Relaxed structures: YNiIn2

In YNiIn2, one Ni atom in 8 was replaced by Mn, Co or Zn. All runs used one cell of 32 atoms, in which the atoms and the lattice relaxed.

Mn substituting for Ni in YNiIn2 (Cmcm), 1 in 8, spin-polarized, relaxed in r2SCAN:
{"group": "Fmm2", "cell": {"a": 8.71, "b": 14.542, "c": 21.08}, "sites": [["In", "8c", 0, 0.1003, 0.5535], ["In", "8c", 0, 0.1009, 0.0518], ["In", "8c", 0, 0.1496, 0.6966], ["In", "8c", 0, 0.1527, 0.1939], ["In", "16e", 0.2395, 0.1023, 0.8043], ["In", "16e", 0.248, 0.15, 0.9477], ["Mn", "4a", 0, 0, 0.271], ["Ni", "4a", 0, 0, 0.7685], ["Ni", "8b", 0.25, 0.25, 0.2301], ["Ni", "8c", 0, 0.2479, 0.4803], ["Ni", "8d", 0.25, 0, 0.0193], ["Y", "4a", 0, 0, 0.4134], ["Y", "4a", 0, 0, 0.9096], ["Y", "8b", 0.25, 0.25, 0.0902], ["Y", "8c", 0, 0.2436, 0.3413], ["Y", "8d", 0.2499, 0, 0.6578]]}

Mn substituting for Ni in YNiIn2 (Cmcm), 1 in 8, spin-polarized, relaxed in PBEsol:
{"group": "Fmm2", "cell": {"a": 8.606, "b": 14.472, "c": 20.779}, "sites": [["In", "8c", 0, 0.1001, 0.5536], ["In", "8c", 0, 0.1009, 0.0525], ["In", "8c", 0, 0.1499, 0.6963], ["In", "8c", 0, 0.1514, 0.1947], ["In", "16e", 0.2434, 0.1017, 0.8043], ["In", "16e", 0.2483, 0.1498, 0.9471], ["Mn", "4a", 0, 0, 0.2708], ["Ni", "4a", 0, 0, 0.7683], ["Ni", "8b", 0.25, 0.25, 0.2305], ["Ni", "8c", 0, 0.2482, 0.4806], ["Ni", "8d", 0.2495, 0, 0.019], ["Y", "4a", 0, 0, 0.4112], ["Y", "4a", 0, 0, 0.9094], ["Y", "8b", 0.25, 0.25, 0.0902], ["Y", "8c", 0, 0.2456, 0.3412], ["Y", "8d", 0.2496, 0, 0.1587]]}

Mn substituting for Ni in YNiIn2 (Cmcm), 1 in 8, spin-polarized, relaxed in HSE06:
{"group": "Fmm2", "cell": {"a": 8.763, "b": 14.536, "c": 21.055}, "sites": [["In", "8c", 0, 0.1006, 0.5538], ["In", "8c", 0, 0.1009, 0.0516], ["In", "8c", 0, 0.1487, 0.6964], ["In", "8c", 0, 0.154, 0.1931], ["In", "16e", 0.2372, 0.1032, 0.8044], ["In", "16e", 0.2477, 0.1497, 0.9478], ["Mn", "4a", 0, 0, 0.2712], ["Ni", "4a", 0, 0, 0.7691], ["Ni", "8b", 0.25, 0.25, 0.2292], ["Ni", "8c", 0, 0.2478, 0.4803], ["Ni", "8d", 0.2498, 0, 0.5196], ["Y", "4a", 0, 0, 0.4151], ["Y", "4a", 0, 0, 0.9093], ["Y", "8b", 0.25, 0.25, 0.0905], ["Y", "8c", 0, 0.2424, 0.3417], ["Y", "8d", 0.2498, 0, 0.1571]]}

Co substituting for Ni in YNiIn2 (Cmcm), 1 in 8, relaxed in r2SCAN:
{"group": "Fmm2", "cell": {"a": 8.604, "b": 14.633, "c": 20.931}, "sites": [["Co", "4a", 0, 0, 0.2683], ["In", "8c", 0, 0.0996, 0.5525], ["In", "8c", 0, 0.1003, 0.0526], ["In", "8c", 0, 0.1498, 0.1977], ["In", "8c", 0, 0.1502, 0.6973], ["In", "16e", 0.2487, 0.0999, 0.3026], ["In", "16e", 0.2498, 0.1499, 0.9474], ["Ni", "4a", 0, 0, 0.7684], ["Ni", "8b", 0.25, 0.25, 0.2319], ["Ni", "8c", 0, 0.2496, 0.4816], ["Ni", "8d", 0.2492, 0, 0.0184], ["Y", "4a", 0, 0, 0.4065], ["Y", "4a", 0, 0, 0.9086], ["Y", "8b", 0.25, 0.25, 0.0913], ["Y", "8c", 0, 0.2498, 0.8413], ["Y", "8d", 0.2482, 0, 0.1596]]}

Co substituting for Ni in YNiIn2 (Cmcm), 1 in 8, relaxed in PBEsol:
{"group": "Fmm2", "cell": {"a": 8.536, "b": 14.538, "c": 20.667}, "sites": [["Co", "4a", 0, 0, 0.2685], ["In", "8c", 0, 0.0998, 0.553], ["In", "8c", 0, 0.1004, 0.0532], ["In", "8c", 0, 0.1498, 0.1972], ["In", "8c", 0, 0.15, 0.6967], ["In", "16e", 0.2488, 0.1001, 0.3031], ["In", "16e", 0.2499, 0.1498, 0.9468], ["Ni", "4a", 0, 0, 0.7684], ["Ni", "8b", 0.25, 0.25, 0.2318], ["Ni", "8c", 0, 0.2497, 0.4816], ["Ni", "8d", 0.2491, 0, 0.0184], ["Y", "4a", 0, 0, 0.4067], ["Y", "4a", 0, 0, 0.9089], ["Y", "8b", 0.25, 0.25, 0.091], ["Y", "8c", 0, 0.2498, 0.841], ["Y", "8d", 0.2483, 0, 0.1599]]}

Co substituting for Ni in YNiIn2 (Cmcm), 1 in 8, relaxed in HSE06:
{"group": "Fmm2", "cell": {"a": 8.609, "b": 14.667, "c": 20.879}, "sites": [["Co", "4a", 0, 0, 0.2683], ["In", "8c", 0, 0.0996, 0.5523], ["In", "8c", 0, 0.1005, 0.0522], ["In", "8c", 0, 0.1496, 0.1978], ["In", "8c", 0, 0.1498, 0.6975], ["In", "16e", 0.2482, 0.1002, 0.3024], ["In", "16e", 0.2499, 0.1496, 0.9476], ["Ni", "4a", 0, 0, 0.7684], ["Ni", "8b", 0.25, 0.25, 0.2319], ["Ni", "8c", 0, 0.2494, 0.4816], ["Ni", "8d", 0.2491, 0, 0.0186], ["Y", "4a", 0, 0, 0.4047], ["Y", "4a", 0, 0, 0.9078], ["Y", "8b", 0.25, 0.25, 0.0918], ["Y", "8c", 0, 0.2497, 0.842], ["Y", "8d", 0.2471, 0, 0.1596]]}

Zn substituting for Ni in YNiIn2 (Cmcm), 1 in 8, relaxed in r2SCAN:
{"group": "Fmm2", "cell": {"a": 8.716, "b": 14.527, "c": 21.006}, "sites": [["In", "8c", 0, 0.1001, 0.0525], ["In", "8c", 0, 0.1006, 0.5537], ["In", "8c", 0, 0.1482, 0.6963], ["In", "8c", 0, 0.1543, 0.1941], ["In", "16e", 0.2397, 0.1021, 0.8039], ["In", "16e", 0.2495, 0.1498, 0.9472], ["Ni", "4a", 0, 0, 0.7694], ["Ni", "8b", 0.25, 0.25, 0.2298], ["Ni", "8c", 0, 0.2497, 0.4805], ["Ni", "8d", 0.2492, 0, 0.5196], ["Y", "4a", 0, 0, 0.4146], ["Y", "4a", 0, 0, 0.9104], ["Y", "8b", 0.25, 0.25, 0.0901], ["Y", "8c", 0, 0.2455, 0.341], ["Y", "8d", 0.2497, 0, 0.1577], ["Zn", "4a", 0, 0, 0.2706]]}

Zn substituting for Ni in YNiIn2 (Cmcm), 1 in 8, relaxed in PBEsol:
{"group": "Fmm2", "cell": {"a": 8.645, "b": 14.417, "c": 20.769}, "sites": [["In", "8c", 0, 0.1003, 0.053], ["In", "8c", 0, 0.1008, 0.5542], ["In", "8c", 0, 0.148, 0.6958], ["In", "8c", 0, 0.154, 0.1936], ["In", "16e", 0.2397, 0.1022, 0.8044], ["In", "16e", 0.2494, 0.1496, 0.9467], ["Ni", "4a", 0, 0, 0.7694], ["Ni", "8b", 0.25, 0.25, 0.2297], ["Ni", "8c", 0, 0.2496, 0.4804], ["Ni", "8d", 0.2492, 0, 0.5197], ["Y", "4a", 0, 0, 0.4149], ["Y", "4a", 0, 0, 0.9106], ["Y", "8b", 0.25, 0.25, 0.0898], ["Y", "8c", 0, 0.2454, 0.3407], ["Y", "8d", 0.2495, 0, 0.1579], ["Zn", "4a", 0, 0, 0.2708]]}

Zn substituting for Ni in YNiIn2 (Cmcm), 1 in 8, relaxed in HSE06:
{"group": "Fmm2", "cell": {"a": 8.743, "b": 14.522, "c": 20.99}, "sites": [["In", "8c", 0, 0.1004, 0.0524], ["In", "8c", 0, 0.1009, 0.5538], ["In", "8c", 0, 0.1478, 0.6963], ["In", "8c", 0, 0.1546, 0.1939], ["In", "16e", 0.2392, 0.1024, 0.8037], ["In", "16e", 0.2494, 0.1496, 0.9473], ["Ni", "4a", 0, 0, 0.7698], ["Ni", "8b", 0.25, 0.25, 0.2296], ["Ni", "8c", 0, 0.2495, 0.4804], ["Ni", "8d", 0.2492, 0, 0.5197], ["Y", "4a", 0, 0, 0.415], ["Y", "4a", 0, 0, 0.9101], ["Y", "8b", 0.25, 0.25, 0.0905], ["Y", "8c", 0, 0.2454, 0.3415], ["Y", "8d", 0.2495, 0, 0.157], ["Zn", "4a", 0, 0, 0.2708]]}
